Rb2MnSe2O6 (R-3m)

The starting structure is that of K2CdSe2O6 (R-3m), with Cd replaced by Mn, and K replaced by Rb.

Method
VASP relaxed the atoms and the lattice in PBE+U, with PBE PAW potentials (O, Mn_pv, Se, Rb_sv), a 520 eV cutoff, Gaussian smearing of 0.05 eV, U = 3.9 eV on Mn d and 4×3×3 k-points along the computed cell's own vectors. r2SCAN was run once at that geometry, with no U, from the same starting spins. The spins are collinear and spin–orbit coupling is left out, so no moment has an orbital part. An atom's moment is the part within a sphere round it, so the atoms' moments needn't add up to the cell's. In a test, such moments on V to Ni lay typically 0.2 to 0.4 μB from measured ordered moments. In a test, a search of spin orders like the one below ended with antiparallel spins for three in four known antiferromagnets, and with parallel ones for seven in eight ferromagnets.

Computing times, on virtual CPUs of a shared Intel Xeon server
Method | k-points | Work | Runs | Total CPU time
PBE+U (VASP) | 4×3×3 | 1 cell of 22 atoms, relaxed | 7 | 2 h
r2SCAN (VASP) | 4×3×3 | 1 cell of 22 atoms, fixed geometry | 1 | 28 min
A total includes any relaxation, mostly from another method's geometry, and further runs for band edges, spin states, other properties or references, whose cells and meshes can differ.

The PBE+U formation energy is against the pure elements, each relaxed by the same method but with no U on Mn. It includes the fitted corrections of Wang et al. (2021) that the Materials Project uses: −0.687 eV for each O and −1.668 eV for each Mn. In a test on known compounds, such values lay typically 0.05 eV per atom from measured enthalpies, and over 0.18 in one case of ten. It doesn't show whether the crystal is stable against other compounds.

Structure
The crystal is trigonal (R-3m). Its 22-atom cell in JSON:
{"lattice_angstrom": [[-2.8805, -4.9892, 0.0], [2.8805, -1.6631, -6.6441], [5.7611, -3.3261, 6.6441]], "species": ["O", "O", "O", "O", "O", "O", "O", "O", "O", "O", "O", "O", "Mn", "Mn", "Se", "Se", "Se", "Se", "Rb", "Rb", "Rb", "Rb"], "fractional": [[0.5, 0.4687, 0.2525], [0.2631, 0.2318, 0.0156], [0.7369, 0.2318, 0.0156], [0.5, 0.5313, 0.7475], [0.2631, 0.7682, 0.9844], [0.7369, 0.7682, 0.9844], [0.0, 0.9687, 0.7525], [0.7631, 0.7318, 0.5156], [0.2369, 0.7318, 0.5156], [0.0, 0.0313, 0.2475], [0.7631, 0.2682, 0.4844], [0.2369, 0.2682, 0.4844], [0.0, 0.0, 0.0], [0.5, 0.5, 0.5], [0.5, 0.2386, 0.1307], [0.5, 0.7614, 0.8693], [0.0, 0.7386, 0.6307], [0.0, 0.2614, 0.3693], [0.0, 0.3942, 0.8029], [0.0, 0.6058, 0.1971], [0.5, 0.8942, 0.3029], [0.5, 0.1058, 0.6971]]}

Spin moments in μB, in the same order of atoms:
PBE+U: −0.01 0.01 0.01 −0.01 0.01 0.01 0.01 −0.01 −0.01 0.01 −0.01 −0.01 4.64 −4.64 0.00 0.00 0.00 0.00 0.00 0.00 0.00 0.00
r2SCAN: −0.02 0.02 0.02 −0.02 0.02 0.02 0.02 −0.02 −0.02 0.02 −0.02 −0.02 4.58 −4.58 0.00 0.00 0.00 0.00 0.00 0.00 0.00 0.00

Results
Property | Method and value
Net spin moment of the 22-atom cell | PBE+U gives 0.00 μB, r2SCAN gives 0.00 μB
Formation energy | PBE+U gives −1.761 eV/atom
Volume | PBE+U gives 17.36 Å³ per atom

In PBE+U the state given has antiparallel spins that cancel, and a gap at the computed k-points. Its spins started with sizes of 5 μB on Mn. The cell was doubled to hold this order. The crystal was first relaxed from a start with parallel spins, and two other patterns of signs were then tried at that geometry. The lower lay 4 meV per atom of Mn below the first state, so it was relaxed in its turn and is the one given. The first had parallel spins, with a net moment of 10.00 μB for this cell. So small a difference leaves the true order open. The relaxation kept the symmetry of the atoms and their starting spins. Any distortions of under 0.02 Å were then averaged out.